Relaxed structures: GeSi2N4

In GeSi2N4, a fraction x of the Ge atoms was replaced by Zr. Every composition used one cell of 14 atoms with 2 of these sites, and the atoms and the lattice relaxed.

ZrGeSi4N8 (Pm), unstable to distortion according to a learned potential, relaxed in PBE (VASP):
{"group": "Pm", "cell": {"a": 7.922, "b": 3.03, "c": 7.957, "beta": 118.22}, "sites": [["Ge", "1a", 0.5902, 0, 0.8272], ["N", "1a", 0.3065, 0, 0.9927], ["N", "1a", 0.3242, 0, 0.6617], ["N", "1a", 0.7107, 0, 0.6698], ["N", "1a", 0.9699, 0, 0.2922], ["N", "1b", 0.03, 0.5, 0.6943], ["N", "1b", 0.2879, 0.5, 0.3487], ["N", "1b", 0.6659, 0.5, 0.9869], ["N", "1b", 0.7004, 0.5, 0.355], ["Si", "1a", 0.1628, 0, 0.7517], ["Si", "1a", 0.2231, 0, 0.4124], ["Si", "1b", 0.7809, 0.5, 0.5989], ["Si", "1b", 0.8364, 0.5, 0.2374], ["Zr", "1b", 0.411, 0.5, 0.171]]}

ZrSi2N4 (P21/m), unstable to distortion according to a learned potential, relaxed in PBE (VASP):
{"group": "P2_1/m", "cell": {"a": 7.968, "b": 3.073, "c": 7.995, "beta": 115.49}, "sites": [["N", "2e", 0.0224, 0.25, 0.6702], ["N", "2e", 0.2925, 0.75, 0.9697], ["N", "2e", 0.3243, 0.25, 0.2801], ["N", "2e", 0.3665, 0.25, 0.7019], ["Si", "2e", 0.2527, 0.25, 0.8432], ["Si", "2e", 0.393, 0.75, 0.214], ["Zr", "2e", 0.1613, 0.25, 0.4281]]}
